Crystal record: La3PtPd8 (R-3m)

This crystal was built from Ca3PtPd8 (R-3m) by replacing Ca by La.

How was it computed?
r2SCAN: meta-GGA DFT (our DFT code), gave the structure
HSE06: hybrid DFT (our DFT code), relaxed for itself
PBEsol: plane-wave DFT (our DFT code), relaxed for itself
PET-OMAD-S: machine-learned potential, relaxed for itself

Computing times, on virtual CPUs of a shared AMD EPYC server
Method | k-points | One run
r2SCAN (our DFT code) | 7×7×7 | 1.8 min on 1 CPU
PBEsol (our DFT code) | 7×7×7 | 71 s on 1 CPU
r2SCAN+SOC (our DFT code) | 7×7×7 | 84 s on 4 CPUs
TM (VASP) | 7×7×7 | not given
HSE06 (our DFT code) | 7×7×7 | 51 s on 16 CPUs
PET-OMAD-S | n/a | under 1 s on 1 CPU
One run is the wall time to compute the 12-atom cell from scratch, at fixed geometry with those k-points, plus any analysis of its bands, orbitals and charges, which differs between methods.

HSE06 tends to make a metal's bands too wide and its moments too large, so a GGA is often nearer to measurement. The density of states is a broadened average over interpolated bands, and can be 20% or more from the value at the Fermi level itself.

Where are the atoms?
The crystal is trigonal (R-3m). Its primitive cell in POSCAR format:
La3PtPd8
1.0
-5.4158 0 0
2.7079 -4.6902 0
2.7079 1.5634 9.0778
La Pd Pt
3 8 1
Direct
0 0 0
0.2758 0.1379 0.4136
0.7242 0.8621 0.5864
0.6655 0.3328 0.9983
0.3345 0.6672 0.0017
0.3333 0.4152 0.7484
0.6667 0.5848 0.2516
0.3333 0.9181 0.7484
0.6667 0.0819 0.2516
0.8304 0.4152 0.7484
0.1696 0.5848 0.2516
0 0.5 0.5

What is known of its stability?
At 0 K, PBEsol finds no imaginary vibration at the zone centre, though PET-OMAD-S finds a vibration that is very soft or unstable.

What does the calculation predict?
Property | r2SCAN | HSE06 | PBEsol | PET-OMAD-S
Formation energy (eV/atom) | −0.814 | −0.925 | −0.755 | −0.754
Volume per atom (Å³) | 19.22 | 19.26 | 18.64 | 18.83
Bulk modulus (GPa) | 129 | n/a | 139 | 127
Density of states within 0.4 eV of E_F (states/eV per atom) | 0.50 | 0.35 | 0.58 | n/a
Shear modulus (GPa) | 37 | n/a | 42 | 38
Debye temperature from elasticity (K) | 235 | n/a | 249 | 236
Highest phonon at Γ (cm⁻¹) | n/a | n/a | 259 | 247

It has no band gap in r2SCAN. It has none in HSE06 either.